Relaxed structures: Hf3TiS5Se3

One point defect at a time was put into a sheet of Hf3TiS5Se3: Hf vacancy (site 2 of 3); Se vacancy (site 1 of 3); Se vacancy (site 3 of 3). The perfect cell has 36 atoms. Its lattice was held, and the atoms relaxed.

A sheet of Hf3TiS5Se3, relaxed in PBEsol:
36
Lattice="10.7555 6.2045 0 -10.7556 6.2167 0 0 0 16.1055" pbc="T T F"
S -3.587 2.082 6.511
S 3.584 2.078 6.511
S -0.002 8.291 6.511
S 0.007 1.991 6.567
S -5.33 5.195 6.552
S -1.865 5.211 6.579
S 1.84 5.19 6.552
S 5.305 5.207 6.579
S -3.578 8.204 6.567
S 3.593 8.2 6.567
S -1.745 11.403 6.552
S 1.72 11.42 6.579
Hf -5.371 3.129 7.928
Hf 1.799 3.124 7.928
Hf -7.143 6.205 7.923
Hf 0.027 6.201 7.923
Hf 7.197 6.196 7.923
Hf -1.786 9.337 7.928
Ti 0.018 0.056 7.982
Hf -1.805 3.093 7.956
Ti -3.567 6.269 7.982
Ti 3.603 6.265 7.982
Hf -5.39 9.306 7.956
Hf 1.78 9.301 7.956
S -5.333 7.215 9.367
S 1.837 7.211 9.367
S 9.007 7.207 9.367
Se 7.177 4.15 9.595
Se -7.164 4.158 9.595
Se -3.586 4.174 9.57
Se 0.007 4.154 9.595
Se 3.584 4.17 9.57
Se -9.034 7.204 9.559
Se -1.863 7.2 9.559
Se 5.307 7.196 9.559
Se -0.001 10.383 9.57

A sheet of Hf3TiS5Se3, relaxed in r2SCAN (doubtful):
36
Lattice="10.9374 6.3114 0 -10.9332 6.3164 0 0 0 16.1055" pbc="T T F"
S -3.649 2.108 6.529
S 3.641 2.106 6.529
S -0.002 8.421 6.529
S 0.008 2.041 6.577
S -9.175 5.3 6.595
S -5.408 5.288 6.577
S -1.885 5.299 6.595
S 1.883 5.286 6.577
S 5.405 5.297 6.595
S -3.635 8.356 6.577
S 3.655 8.354 6.577
S -1.76 11.601 6.577
Hf -1.814 3.142 7.942
Hf -5.471 3.162 7.924
Hf 1.82 3.16 7.924
Hf -7.271 6.316 7.94
Hf 0.019 6.314 7.94
Hf 7.31 6.313 7.94
Hf -5.457 9.457 7.942
Hf -1.823 9.475 7.924
Hf 1.833 9.455 7.942
Ti -0.008 0.007 7.995
Ti -3.651 6.322 7.995
Ti 3.639 6.32 7.995
S -1.779 1.027 9.354
S -5.422 7.342 9.354
S 1.868 7.34 9.354
Se 1.772 1.024 9.543
Se -3.645 4.267 9.543
Se 3.645 4.265 9.543
Se -1.871 7.339 9.543
Se 5.419 7.337 9.543
Se 0.002 10.58 9.543
Se -7.289 4.212 9.573
Se 0.001 4.21 9.573
Se 7.291 4.208 9.573

A neutral Hf vacancy (site 2 of 3) in a sheet of Hf3TiS5Se3, 36-atom cell, relaxed in PBEsol:
35
Lattice="10.7555 6.2045 0 -10.7556 6.2167 0 0 0 16.1055" pbc="T T F"
S 1.8 5.277 6.38
S 7.166 8.202 6.38
S -7.084 8.293 6.39
S -0.004 1.904 6.452
S -1.793 5.192 6.547
S -5.253 5.29 6.518
S 5.302 5.272 6.603
S -3.453 8.285 6.647
S 3.5 8.3 6.552
S -0.007 8.442 6.634
S -1.661 11.316 6.656
S -8.827 5.376 7.141
Hf 1.891 3.088 7.536
Hf -5.321 3.231 7.646
Hf -1.801 3.052 7.765
Ti 3.476 6.187 7.825
Hf 7.276 6.162 7.846
Hf 0.004 6.321 7.794
Hf -5.424 9.204 7.902
Ti -3.756 6.241 8.003
Ti 0.008 12.394 8.046
Hf 1.812 9.351 8.12
Hf -1.849 9.274 8.257
S 1.773 7.075 9.341
S 8.882 7.252 9.337
Se -3.532 4.15 9.433
Se 3.526 4.236 9.4
S -5.242 7.262 9.373
Se 0.074 3.748 9.63
Se -1.713 7.068 9.626
Se 5.034 7.402 9.624
Se 1.295 1.651 9.684
Se 7.057 4.277 9.651
Se 0.04 10.478 9.765
Se 3.937 9.543 9.858

A neutral Hf vacancy (site 2 of 3) in a sheet of Hf3TiS5Se3, 36-atom cell, relaxed in r2SCAN (doubtful):
35
Lattice="10.9374 6.3114 0 -10.9332 6.3164 0 0 0 16.1055" pbc="T T F"
S 3.729 2.159 6.403
S 1.841 5.354 6.421
S 7.295 8.352 6.418
S 0.01 1.957 6.481
S -5.323 5.353 6.531
S -1.789 5.239 6.576
S 5.391 5.387 6.649
S -3.535 8.415 6.648
S 3.582 8.442 6.564
S 0.001 8.584 6.595
S -1.669 11.505 6.622
S -9.013 5.431 7.087
Hf 1.937 3.138 7.568
Hf -5.401 3.293 7.667
Hf -0.001 6.463 7.744
Hf -1.822 3.087 7.803
Hf 7.447 6.244 7.801
Ti 3.528 6.309 7.864
Hf -5.513 9.364 7.912
Ti -3.841 6.353 8.024
Ti 0.035 12.592 8.033
Hf 1.849 9.508 8.088
Hf -1.877 9.425 8.212
S 1.764 7.211 9.315
S 9.017 7.34 9.32
Se -3.593 4.223 9.433
Se 3.594 4.309 9.405
S -5.338 7.386 9.368
Se 7.212 4.337 9.607
Se -1.739 7.214 9.58
Se 1.319 1.646 9.703
Se 0.096 3.722 9.676
Se 5.062 7.6 9.668
Se 0.046 10.635 9.721
Se 3.967 9.73 9.856

A neutral Se vacancy (site 1 of 3) in a sheet of Hf3TiS5Se3, 36-atom cell, spin-polarized, relaxed in PBEsol:
35
Lattice="10.7555 6.2045 0 -10.7556 6.2167 0 0 0 16.1055" pbc="T T F"
S -5.181 5.104 6.436
S 1.828 5.372 6.446
S 3.54 2.051 6.517
S -0.017 8.307 6.55
S 7.179 8.258 6.546
S -1.904 11.319 6.477
S -1.819 5.193 6.613
S 5.302 5.205 6.596
S -3.587 8.213 6.564
S 3.593 8.255 6.582
S 0.091 1.944 6.667
S -9.04 5.325 6.683
Hf 1.824 3.399 7.726
Hf -6.887 6.095 7.715
Ti 10.438 6.031 7.788
Hf -1.747 3.06 7.978
Ti -3.503 6.183 8.002
Hf 7.082 6.181 8.008
Hf 0.004 6.296 8.01
Ti 3.587 6.336 8.006
Hf -1.872 9.237 8
Hf -5.403 9.282 7.953
Hf 1.797 9.348 7.972
Hf 5.442 9.267 7.996
S -5.375 7.169 9.332
S 9.04 7.138 9.35
S 1.844 7.29 9.42
Se 3.518 4.153 9.529
Se -0.032 10.498 9.537
Se 0.106 4.105 9.568
Se -3.524 4.166 9.609
Se -7.145 4.268 9.559
Se -3.642 10.318 9.646
Se -1.828 7.205 9.662
Se 5.316 7.221 9.66

A neutral Se vacancy (site 1 of 3) in a sheet of Hf3TiS5Se3, 36-atom cell, spin-polarized, relaxed in r2SCAN (doubtful):
35
Lattice="10.9374 6.3114 0 -10.9332 6.3164 0 0 0 16.1055" pbc="T T F"
S -5.306 5.177 6.444
S 3.589 2.079 6.522
S 1.833 5.43 6.453
S -1.927 11.506 6.5
S -1.826 5.278 6.642
S 5.42 5.274 6.579
S -3.639 8.377 6.554
S -0.008 8.442 6.585
S 3.664 8.415 6.619
S 7.296 8.408 6.577
S 0.076 1.979 6.687
S -9.194 5.397 6.71
Hf 1.847 3.44 7.705
Hf -7.013 6.197 7.697
Ti 10.6 6.133 7.787
Hf -5.485 9.437 7.918
Hf -5.383 3.145 8.025
Hf -1.786 3.122 7.993
Ti -3.543 6.316 7.995
Hf 7.176 6.292 8.005
Hf 0.046 6.398 8.037
Ti 3.686 6.425 7.989
Hf -1.907 9.372 8.005
Hf 1.834 9.488 7.997
S -5.478 7.299 9.295
S 9.185 7.258 9.331
S 1.862 7.424 9.424
Se 3.58 4.196 9.49
Se -7.268 4.355 9.546
Se -0.037 10.679 9.521
Se -3.579 4.215 9.612
Se 0.12 4.156 9.552
Se 7.225 4.17 9.612
Se -1.833 7.335 9.648
Se 5.424 7.359 9.645

A neutral Se vacancy (site 3 of 3) in a sheet of Hf3TiS5Se3, 36-atom cell, spin-polarized, relaxed in PBEsol:
35
Lattice="10.7555 6.2045 0 -10.7556 6.2167 0 0 0 16.1055" pbc="T T F"
S -7.03 8.203 6.421
S 7.019 8.188 6.428
S 0.001 8.453 6.425
S 0.007 2.069 6.555
S -9.003 5.228 6.623
S -5.317 5.177 6.596
S -1.791 5.175 6.584
S 1.789 5.168 6.562
S 5.317 5.18 6.625
S 8.995 5.206 6.594
S -3.56 8.231 6.601
S 3.569 8.231 6.591
Hf -2.008 2.965 7.713
Hf 2.007 2.979 7.711
Hf 0.007 6.469 7.719
Ti -0.007 0.046 7.995
Hf -7.087 6.17 8.014
Ti -3.577 6.21 7.996
Ti 3.53 6.202 7.992
Hf 7.125 6.158 8.018
Hf -5.303 9.272 8.017
Hf 5.299 9.283 8.007
Hf -1.802 9.398 8.006
Hf 1.81 9.377 8.017
S -1.765 1.11 9.333
S 1.742 7.187 9.338
S -5.279 7.194 9.431
Se 1.741 1.128 9.528
Se -3.471 4.127 9.522
Se 3.477 4.135 9.528
Se -1.727 7.159 9.528
Se 5.279 7.185 9.617
Se 0.004 10.467 9.618
Se -7.165 4.154 9.709
Se -3.588 10.345 9.708

A neutral Se vacancy (site 3 of 3) in a sheet of Hf3TiS5Se3, 36-atom cell, spin-polarized, relaxed in r2SCAN (doubtful):
35
Lattice="10.9374 6.3114 0 -10.9332 6.3164 0 0 0 16.1055" pbc="T T F"
S 7.131 8.33 6.435
S -0.003 8.602 6.436
S -7.15 8.34 6.453
S 0.009 2.143 6.591
S -5.432 5.236 6.608
S -1.782 5.24 6.583
S 1.796 5.235 6.594
S -9.141 5.321 6.647
S 5.402 5.258 6.648
S 9.126 5.302 6.609
S -3.603 8.403 6.609
S 3.617 8.383 6.612
Hf -2.066 3.029 7.702
Hf 2.048 3.023 7.73
Hf -0.01 6.589 7.704
Ti 0.02 0.109 7.999
Ti 3.56 6.24 8
Hf -7.173 6.267 8.022
Ti -3.606 6.294 7.983
Hf 7.239 6.265 8.008
Hf -5.365 9.396 8.021
Hf 5.376 9.408 8.003
Hf 1.839 9.54 8.01
Hf -1.812 9.585 8.003
S -1.803 1.136 9.304
S 1.763 7.307 9.306
S -5.404 7.333 9.423
Se 1.784 1.149 9.535
Se -3.53 4.179 9.506
Se 3.543 4.195 9.534
Se -1.737 7.285 9.508
Se 5.394 7.306 9.596
Se 0.017 10.617 9.597
Se -7.281 4.209 9.677
Se -3.637 10.518 9.676
